Relaxed structures: MnFe

In MnFe, every Mn atom was replaced by Co or Ni. Each began in the structure of MnFe, and the atoms and the lattice relaxed within its symmetry.

MnFe (P4/mmm), relaxed in PBE+rVV10L (VASP) (doubtful):
{"group": "P4/mmm", "cell": {"a": 2.444, "c": 3.465}, "sites": [["Fe", "1d", 0.5, 0.5, 0.5], ["Mn", "1a", 0, 0, 0]]}

MnFe (P4/mmm), relaxed in PBE (CP2K) (doubtful):
{"group": "P4/mmm", "cell": {"a": 2.464, "c": 3.495}, "sites": [["Fe", "1d", 0.5, 0.5, 0.5], ["Mn", "1a", 0, 0, 0]]}

NiFe (P4/mmm), spin-polarized, relaxed in PBE+rVV10L (VASP):
{"group": "P4/mmm", "cell": {"a": 2.505, "c": 3.565}, "sites": [["Fe", "1d", 0.5, 0.5, 0.5], ["Ni", "1a", 0, 0, 0]]}
